Relaxed structures: LiAlGe

In LiAlGe, every Li atom was replaced by Na or Ag. Each began in the structure of LiAlGe, and the atoms and the lattice relaxed within its symmetry.

LiAlGe (F-43m), relaxed in PBEsol (GPAW):
{"group": "F-43m", "cell": {"a": 5.983}, "sites": [["Al", "4a", 0, 0, 0], ["Ge", "4c", 0.25, 0.25, 0.25], ["Li", "4b", 0, 0, 0.5]]}

LiAlGe (F-43m), relaxed in LDA (VASP):
{"group": "F-43m", "cell": {"a": 5.92}, "sites": [["Al", "4a", 0, 0, 0], ["Ge", "4c", 0.25, 0.25, 0.25], ["Li", "4b", 0, 0, 0.5]]}

LiAlGe (F-43m), relaxed in r2SCAN (GPAW):
{"group": "F-43m", "cell": {"a": 5.987}, "sites": [["Al", "4a", 0, 0, 0], ["Ge", "4c", 0.25, 0.25, 0.25], ["Li", "4b", 0, 0, 0.5]]}

NaAlGe (F-43m), relaxed in r2SCAN (GPAW):
{"group": "F-43m", "cell": {"a": 6.323}, "sites": [["Al", "4a", 0, 0, 0], ["Ge", "4c", 0.25, 0.25, 0.25], ["Na", "4b", 0, 0, 0.5]]}

AgAlGe (F-43m), unstable to distortion according to a learned potential, relaxed in LDA (VASP):
{"group": "F-43m", "cell": {"a": 6.072}, "sites": [["Ag", "4b", 0, 0, 0.5], ["Al", "4a", 0, 0, 0], ["Ge", "4c", 0.25, 0.25, 0.25]]}
